Relaxed structures: AgAl

Biaxial strain was applied to AgAl in the (001) plane. Positive strain is tensile. The atoms and the rest of the lattice relaxed, so that the only stress is the imposed one.

AgAl (Pm), -1.5% biaxial strain in the (001) plane, relaxed in r2SCAN (VASP):
{"group": "Pm", "cell": {"a": 5.513, "b": 2.891, "c": 8.124, "beta": 91.36}, "sites": [["Ag", "1a", 0.0098, 0, 0.0106], ["Ag", "1b", 0.2498, 0.5, 0.7439], ["Ag", "1b", 0.7408, 0.5, 0.2602], ["Ag", "1b", 0.748, 0.5, 0.744], ["Al", "1a", 0.0018, 0, 0.4969], ["Al", "1a", 0.4931, 0, 0.4984], ["Al", "1a", 0.5087, 0, 0.9979], ["Al", "1b", 0.248, 0.5, 0.2482]]}

AgAl (Pm), -1.5% biaxial strain in the (001) plane, relaxed in PBEsol (VASP):
{"group": "Pm", "cell": {"a": 5.493, "b": 2.893, "c": 8.043, "beta": 91.61}, "sites": [["Ag", "1a", 0.0097, 0, 0.0096], ["Ag", "1b", 0.2498, 0.5, 0.7455], ["Ag", "1b", 0.7405, 0.5, 0.2595], ["Ag", "1b", 0.7487, 0.5, 0.7444], ["Al", "1a", 0.0009, 0, 0.4988], ["Al", "1a", 0.4929, 0, 0.5005], ["Al", "1a", 0.5109, 0, 0.9954], ["Al", "1b", 0.2466, 0.5, 0.2463]]}

AgAl (Pm), +1.5% biaxial strain in the (001) plane, relaxed in r2SCAN (VASP):
{"group": "Pm", "cell": {"a": 5.681, "b": 2.979, "c": 7.887, "beta": 91.86}, "sites": [["Ag", "1a", 0.0096, 0, 0.01], ["Ag", "1b", 0.2496, 0.5, 0.7445], ["Ag", "1b", 0.7409, 0.5, 0.2608], ["Ag", "1b", 0.7466, 0.5, 0.7441], ["Al", "1a", 0.0023, 0, 0.4986], ["Al", "1a", 0.4914, 0, 0.5011], ["Al", "1a", 0.509, 0, 0.996], ["Al", "1b", 0.2507, 0.5, 0.2449]]}

AgAl (Pm), +1.5% biaxial strain in the (001) plane, relaxed in PBEsol (VASP):
{"group": "Pm", "cell": {"a": 5.66, "b": 2.981, "c": 7.809, "beta": 92.17}, "sites": [["Ag", "1a", 0.0094, 0, 0.0087], ["Ag", "1b", 0.2492, 0.5, 0.7464], ["Ag", "1b", 0.7412, 0.5, 0.26], ["Ag", "1b", 0.7471, 0.5, 0.7443], ["Al", "1a", 0.0006, 0, 0.501], ["Al", "1a", 0.4911, 0, 0.5032], ["Al", "1a", 0.5121, 0, 0.9936], ["Al", "1b", 0.2494, 0.5, 0.2427]]}

AgAl (Pm), +3% biaxial strain in the (001) plane, relaxed in r2SCAN (VASP):
{"group": "Pm", "cell": {"a": 5.765, "b": 3.023, "c": 7.757, "beta": 91.99}, "sites": [["Ag", "1a", 0.0091, 0, 0.01], ["Ag", "1b", 0.2495, 0.5, 0.7452], ["Ag", "1b", 0.7405, 0.5, 0.2615], ["Ag", "1b", 0.7461, 0.5, 0.7435], ["Al", "1a", 0.0026, 0, 0.4993], ["Al", "1a", 0.4904, 0, 0.5023], ["Al", "1a", 0.5098, 0, 0.995], ["Al", "1b", 0.2521, 0.5, 0.2432]]}

AgAl (Pm), +3% biaxial strain in the (001) plane, relaxed in PBEsol (VASP):
{"group": "Pm", "cell": {"a": 5.744, "b": 3.025, "c": 7.678, "beta": 92.42}, "sites": [["Ag", "1a", 0.0085, 0, 0.0086], ["Ag", "1b", 0.2487, 0.5, 0.7474], ["Ag", "1b", 0.7412, 0.5, 0.2607], ["Ag", "1b", 0.7463, 0.5, 0.7436], ["Al", "1a", 0.0006, 0, 0.5018], ["Al", "1a", 0.49, 0, 0.5047], ["Al", "1a", 0.5135, 0, 0.9925], ["Al", "1b", 0.251, 0.5, 0.2407]]}

AgAl (Pm), +3% biaxial strain in the (001) plane, other dimensions held, relaxed in r2SCAN (VASP):
{"group": "Pm", "cell": {"a": 5.765, "b": 3.023, "c": 8.003, "beta": 91.63}, "sites": [["Ag", "1a", 0.0108, 0, 0.01], ["Ag", "1b", 0.2491, 0.5, 0.7436], ["Ag", "1b", 0.7411, 0.5, 0.2609], ["Ag", "1b", 0.7459, 0.5, 0.7452], ["Al", "1a", 0.0017, 0, 0.499], ["Al", "1a", 0.4913, 0, 0.501], ["Al", "1a", 0.5092, 0, 0.9959], ["Al", "1b", 0.2509, 0.5, 0.2444]]}

AgAl (Pm), +3% biaxial strain in the (001) plane, other dimensions held, relaxed in PBEsol (VASP):
{"group": "Pm", "cell": {"a": 5.744, "b": 3.025, "c": 7.92, "beta": 91.9}, "sites": [["Ag", "1a", 0.0103, 0, 0.0086], ["Ag", "1b", 0.2488, 0.5, 0.7459], ["Ag", "1b", 0.7415, 0.5, 0.26], ["Ag", "1b", 0.7466, 0.5, 0.7454], ["Al", "1a", 0.491, 0, 0.5035], ["Al", "1a", 0.5128, 0, 0.9931], ["Al", "1a", 0.9997, 0, 0.5018], ["Al", "1b", 0.2494, 0.5, 0.2417]]}
